Relaxed structures: ZrAuGa

In ZrAuGa, every Zr atom was replaced by Sc, Ti or Nb. Each began in the structure of ZrAuGa, and the atoms and the lattice relaxed within its symmetry.

ZrAuGa (P-6m2), relaxed in PBEsol (VASP):
{"group": "P-6m2", "cell": {"a": 4.329, "c": 6.676}, "sites": [["Au", "2h", "1/3", "2/3", 0.2146], ["Ga", "2i", "2/3", "1/3", 0.2842], ["Zr", "1a", 0, 0, 0], ["Zr", "1b", 0, 0, 0.5]]}

ZrAuGa (P-6m2), relaxed in LDA (GPAW):
{"group": "P-6m2", "cell": {"a": 4.315, "c": 6.576}, "sites": [["Au", "2h", "1/3", "2/3", 0.2173], ["Ga", "2i", "2/3", "1/3", 0.2845], ["Zr", "1a", 0, 0, 0], ["Zr", "1b", 0, 0, 0.5]]}

ZrAuGa (P-6m2), relaxed in OFR2 (VASP):
{"group": "P-6m2", "cell": {"a": 4.322, "c": 6.722}, "sites": [["Au", "2h", "1/3", "2/3", 0.2126], ["Ga", "2i", "2/3", "1/3", 0.2883], ["Zr", "1a", 0, 0, 0], ["Zr", "1b", 0, 0, 0.5]]}

ZrAuGa (P-6m2), relaxed in HSEsol (VASP):
{"group": "P-6m2", "cell": {"a": 4.313, "c": 6.71}, "sites": [["Au", "2h", "1/3", "2/3", 0.2126], ["Ga", "2i", "2/3", "1/3", 0.2867], ["Zr", "1a", 0, 0, 0], ["Zr", "1b", 0, 0, 0.5]]}

ZrAuGa (P-6m2), relaxed in AM05 (SIESTA) (doubtful: it relaxed to a cell whose proportions differ from the given one's by over 8%):
{"group": "P-6m2", "cell": {"a": 4.433, "c": 6.279}, "sites": [["Au", "2h", "1/3", "2/3", 0.2408], ["Ga", "2i", "2/3", "1/3", 0.2682], ["Zr", "1a", 0, 0, 0], ["Zr", "1b", 0, 0, 0.5]]}

ScAuGa (P-6m2), relaxed in OFR2 (VASP):
{"group": "P-6m2", "cell": {"a": 4.364, "c": 6.529}, "sites": [["Au", "2h", "1/3", "2/3", 0.2343], ["Ga", "2i", "2/3", "1/3", 0.2857], ["Sc", "1a", 0, 0, 0], ["Sc", "1b", 0, 0, 0.5]]}

ScAuGa (P-6m2), relaxed in AM05 (SIESTA):
{"group": "P-6m2", "cell": {"a": 4.406, "c": 6.408}, "sites": [["Au", "2h", "1/3", "2/3", 0.2399], ["Ga", "2i", "2/3", "1/3", 0.2796], ["Sc", "1a", 0, 0, 0], ["Sc", "1b", 0, 0, 0.5]]}

TiAuGa (P-6m2), relaxed in r2SCAN (VASP):
{"group": "P-6m2", "cell": {"a": 4.366, "c": 5.952}, "sites": [["Au", "2h", "1/3", "2/3", 0.2449], ["Ga", "2i", "2/3", "1/3", 0.2628], ["Ti", "1a", 0, 0, 0], ["Ti", "1b", 0, 0, 0.5]]}

TiAuGa (P-6m2), relaxed in OFR2 (VASP):
{"group": "P-6m2", "cell": {"a": 4.344, "c": 5.89}, "sites": [["Au", "2h", "1/3", "2/3", 0.2455], ["Ga", "2i", "2/3", "1/3", 0.2617], ["Ti", "1a", 0, 0, 0], ["Ti", "1b", 0, 0, 0.5]]}

TiAuGa (P-6m2), relaxed in AM05 (SIESTA):
{"group": "P-6m2", "cell": {"a": 4.37, "c": 5.847}, "sites": [["Au", "2h", "1/3", "2/3", 0.2473], ["Ga", "2i", "2/3", "1/3", 0.2597], ["Ti", "1a", 0, 0, 0], ["Ti", "1b", 0, 0, 0.5]]}

NbAuGa (P-6m2), relaxed in LDA (GPAW):
{"group": "P-6m2", "cell": {"a": 4.358, "c": 2.943}, "sites": [["Au", "1d", "1/3", "2/3", 0.5], ["Ga", "1f", "2/3", "1/3", 0.5], ["Nb", "1a", 0, 0, 0]]}

NbAuGa (P-6m2), relaxed in r2SCAN (VASP):
{"group": "P-6m2", "cell": {"a": 4.397, "c": 2.994}, "sites": [["Au", "1d", "1/3", "2/3", 0.5], ["Ga", "1f", "2/3", "1/3", 0.5], ["Nb", "1a", 0, 0, 0]]}

NbAuGa (P-6m2), relaxed in OFR2 (VASP):
{"group": "P-6m2", "cell": {"a": 4.378, "c": 2.964}, "sites": [["Au", "1f", "2/3", "1/3", 0.5], ["Ga", "1d", "1/3", "2/3", 0.5], ["Nb", "1a", 0, 0, 0]]}

NbAuGa (P-6m2), relaxed in HSEsol (VASP):
{"group": "P-6m2", "cell": {"a": 4.35, "c": 2.977}, "sites": [["Au", "1d", "1/3", "2/3", 0.5], ["Ga", "1f", "2/3", "1/3", 0.5], ["Nb", "1a", 0, 0, 0]]}

NbAuGa (P-6m2), relaxed in AM05 (SIESTA):
{"group": "P-6m2", "cell": {"a": 4.399, "c": 2.942}, "sites": [["Au", "1d", "1/3", "2/3", 0.5], ["Ga", "1f", "2/3", "1/3", 0.5], ["Nb", "1a", 0, 0, 0]]}

NbAuGa (P-6m2), held on the lattice of ZrAuGa, relaxed in PBEsol (VASP):
{"group": "P-6m2", "cell": {"a": 4.329, "c": 6.676}, "sites": [["Au", "2h", "1/3", "2/3", 0.2225], ["Ga", "2i", "2/3", "1/3", 0.276], ["Nb", "1a", 0, 0, 0], ["Nb", "1b", 0, 0, 0.5]]}

NbAuGa (P-6m2), held on the lattice of ZrAuGa, relaxed in r2SCAN (VASP):
{"group": "P-6m2", "cell": {"a": 4.343, "c": 6.793}, "sites": [["Au", "2h", "1/3", "2/3", 0.2192], ["Ga", "2i", "2/3", "1/3", 0.2824], ["Nb", "1a", 0, 0, 0], ["Nb", "1b", 0, 0, 0.5]]}

NbAuGa (P-6m2), held on the lattice of ZrAuGa, relaxed in OFR2 (VASP):
{"group": "P-6m2", "cell": {"a": 4.322, "c": 6.723}, "sites": [["Au", "2h", "1/3", "2/3", 0.2192], ["Ga", "2i", "2/3", "1/3", 0.282], ["Nb", "1a", 0, 0, 0], ["Nb", "1b", 0, 0, 0.5]]}

NbAuGa (P-6m2), held on the lattice of ZrAuGa, relaxed in AM05 (SIESTA) (doubtful: it relaxed to a cell whose proportions differ from the given one's by over 8%):
{"group": "P-6m2", "cell": {"a": 4.433, "c": 6.278}, "sites": [["Au", "2h", "1/3", "2/3", 0.2468], ["Ga", "2i", "2/3", "1/3", 0.2521], ["Nb", "1a", 0, 0, 0], ["Nb", "1b", 0, 0, 0.5]]}
